Relaxed structures: W2RuIr4Cu

Films of W2RuIr4Cu with (11-20) faces were cut to different thicknesses. Each has the bulk's composition, and bare surfaces. The in-plane lattice was held at the bulk's, and all atoms relaxed.

W2RuIr4Cu (P3m1), relaxed in PBEsol:
{"group": "P3m1", "cell": {"a": 2.737, "c": 17.386}, "sites": [["Cu", "1a", 0, 0, 0.4975], ["Ir", "1b", "1/3", "2/3", 0.1286], ["Ir", "1b", "1/3", "2/3", 0.3763], ["Ir", "1b", "1/3", "2/3", 0.6212], ["Ir", "1b", "1/3", "2/3", 0.8737], ["Ru", "1a", 0, 0, 0.2551], ["W", "1a", 0, 0, 0.0032], ["W", "1a", 0, 0, 0.7444]]}

The (11-20) surface of W2RuIr4Cu (P3m1), 4.1 Å film, relaxed in r2SCAN:
24
Lattice="17.4599 0 0 0 4.7585 0 0 0 15.7368" pbc="T T F"
Ir 2.189 1.013 6.52
W 17.44 2.289 6.536
Ir 6.511 0.861 6.596
Ir 15.3 0.978 6.596
W 4.407 2.251 6.578
Ir 10.941 0.876 6.658
Ru 13.083 2.137 6.691
Cu 8.723 2.216 6.673
W 4.373 0.02 7.868
W 0.052 0.101 7.868
Ir 6.478 3.211 7.868
Ir 10.833 3.235 7.868
Ir 2.165 3.339 7.868
Ir 15.413 3.354 7.868
Ru 13.05 4.503 7.868
Cu 8.696 4.58 7.868
Ru 13.083 2.137 9.046
Ir 6.511 0.861 9.141
Ir 10.941 0.876 9.079
Ir 15.3 0.978 9.141
Cu 8.723 2.216 9.064
Ir 2.189 1.013 9.216
W 4.407 2.251 9.158
W 17.44 2.289 9.201

The (11-20) surface of W2RuIr4Cu (P3m1), 4.1 Å film, relaxed in PBEsol:
24
Lattice="17.3857 0 0 0 4.7402 0 0 0 15.7368" pbc="T T F"
Ir 2.187 0.986 6.535
W 17.364 2.282 6.544
Ir 6.475 0.861 6.584
Ir 15.229 0.951 6.601
W 4.398 2.26 6.567
Ir 10.894 0.876 6.655
Ru 13.018 2.143 6.695
Cu 8.686 2.215 6.678
W 4.362 0.028 7.868
W 0.05 0.082 7.868
Ir 6.459 3.197 7.868
Ir 10.792 3.227 7.868
Ir 2.172 3.309 7.868
Ir 15.329 3.318 7.868
Ru 12.998 4.508 7.868
Cu 8.656 4.583 7.868
Ru 13.018 2.143 9.042
Ir 10.894 0.876 9.082
Ir 15.229 0.951 9.136
Cu 8.686 2.215 9.059
Ir 6.475 0.861 9.153
Ir 2.187 0.986 9.202
W 4.398 2.26 9.17
W 17.364 2.282 9.193

The (11-20) surface of W2RuIr4Cu (P3m1), 5.5 Å film, relaxed in r2SCAN:
32
Lattice="17.4599 0 0 0 4.7585 0 0 0 17.1052" pbc="T T F"
Ir 2.214 0.921 6.621
Ir 6.498 0.854 6.585
Ir 15.339 0.899 6.596
W 0.017 2.269 6.571
W 4.417 2.262 6.585
Cu 8.688 2.279 6.716
Ru 13.015 2.222 6.817
Ir 10.859 0.928 6.866
Ir 10.859 3.304 7.649
Ir 6.539 3.179 7.831
Ir 15.336 3.231 7.794
Ir 2.21 3.271 7.755
Ru 13.119 4.643 7.793
W 4.449 4.72 7.83
W 17.443 4.749 7.829
Cu 8.676 4.682 7.869
Cu 8.676 2.302 9.236
Ir 6.539 0.8 9.274
Ir 15.336 0.852 9.312
W 4.449 2.34 9.275
Ru 13.119 2.264 9.312
W 17.443 2.37 9.276
Ir 2.21 0.891 9.35
Ir 10.859 0.925 9.456
Ir 10.859 3.307 10.239
Ru 13.015 4.601 10.289
Cu 8.688 4.658 10.389
Ir 6.498 3.234 10.52
Ir 2.214 3.3 10.484
Ir 15.339 3.278 10.51
W 0.017 4.648 10.535
W 4.417 4.641 10.521

The (11-20) surface of W2RuIr4Cu (P3m1), 5.5 Å film, relaxed in PBEsol:
32
Lattice="17.3857 0 0 0 4.7402 0 0 0 17.1052" pbc="T T F"
Ir 2.203 0.902 6.62
Ir 6.481 0.853 6.596
Ir 15.25 0.897 6.615
W 0.01 2.265 6.571
W 4.4 2.263 6.582
Cu 8.657 2.273 6.731
Ir 10.827 0.913 6.844
Ru 12.97 2.223 6.788
Ir 10.819 3.278 7.674
Ir 2.199 3.24 7.775
Ir 6.514 3.171 7.841
Ir 15.26 3.227 7.803
Ru 13.044 4.63 7.824
W 4.426 4.706 7.83
W 17.373 4.731 7.83
Cu 8.652 4.672 7.863
Cu 8.652 2.302 9.242
Ir 6.514 0.801 9.264
Ir 2.199 0.87 9.33
Ir 15.26 0.857 9.303
W 4.426 2.336 9.275
Ru 13.044 2.26 9.282
W 17.373 2.361 9.276
Ir 10.819 0.907 9.431
Ir 10.827 3.283 10.261
Ru 12.97 4.593 10.317
Cu 8.657 4.643 10.374
Ir 6.481 3.223 10.509
Ir 2.203 3.272 10.485
Ir 15.25 3.267 10.49
W 0.01 4.635 10.534
W 4.4 4.633 10.523

The (11-20) surface of W2RuIr4Cu (P3m1), 6.8 Å film, relaxed in r2SCAN:
40
Lattice="17.4599 0 0 0 4.7585 0 0 0 18.4735" pbc="T T F"
W 4.405 2.272 6.516
W 17.454 2.261 6.511
Ir 2.21 0.894 6.569
Ir 6.535 0.864 6.62
Ir 15.269 0.899 6.623
Ir 10.933 0.869 6.72
Ru 13.048 2.236 6.728
Cu 8.739 2.258 6.773
W 4.432 0.009 7.799
W 17.447 0.017 7.797
Ir 2.201 3.233 7.821
Ir 6.508 3.205 7.788
Ir 10.864 3.236 7.837
Ir 15.346 3.257 7.805
Ru 13.059 4.625 7.856
Cu 8.718 4.672 7.895
Ir 2.202 0.823 9.237
Ir 6.559 0.808 9.237
Ir 10.881 0.836 9.237
Ir 15.258 0.797 9.237
W 4.438 2.387 9.237
Cu 8.703 2.431 9.237
Ru 13.021 2.401 9.237
W 17.446 2.381 9.237
Ir 10.864 3.236 10.637
Ru 13.059 4.625 10.617
Cu 8.718 4.672 10.579
W 4.432 0.009 10.675
W 17.447 0.017 10.676
Ir 2.201 3.233 10.652
Ir 6.508 3.205 10.686
Ir 15.346 3.257 10.669
Ru 13.048 2.236 11.745
Cu 8.739 2.258 11.7
Ir 10.933 0.869 11.753
Ir 2.21 0.894 11.905
Ir 6.535 0.864 11.854
Ir 15.269 0.899 11.851
W 4.405 2.272 11.958
W 17.454 2.261 11.962

The (11-20) surface of W2RuIr4Cu (P3m1), 6.8 Å film, relaxed in PBEsol:
40
Lattice="17.3857 0 0 0 4.7402 0 0 0 18.4735" pbc="T T F"
W 4.391 2.267 6.517
W 17.377 2.262 6.514
Ir 2.2 0.882 6.578
Ir 6.515 0.86 6.63
Ir 15.192 0.89 6.633
Ir 10.888 0.862 6.727
Ru 12.992 2.244 6.727
Cu 8.704 2.252 6.783
W 4.41 0.009 7.802
W 17.372 0.02 7.8
Ir 2.191 3.214 7.831
Ir 6.486 3.191 7.804
Ir 15.268 3.237 7.816
Ir 10.823 3.218 7.853
Ru 13 4.617 7.868
Cu 8.686 4.659 7.901
Ir 2.19 0.816 9.237
Ir 6.533 0.801 9.237
Ir 10.841 0.83 9.237
Ir 15.192 0.793 9.237
W 4.417 2.375 9.237
Cu 8.667 2.415 9.237
Ru 12.975 2.388 9.237
W 17.373 2.372 9.237
Ir 2.191 3.214 10.642
Ir 10.823 3.218 10.62
Ru 13 4.617 10.606
Cu 8.686 4.659 10.572
W 4.41 0.009 10.671
W 17.372 0.02 10.674
Ir 6.486 3.191 10.669
Ir 15.268 3.237 10.658
Ir 10.888 0.862 11.747
Ru 12.992 2.244 11.746
Cu 8.704 2.252 11.691
Ir 6.515 0.86 11.843
Ir 15.192 0.89 11.84
Ir 2.2 0.882 11.896
W 4.391 2.267 11.956
W 17.377 2.262 11.96
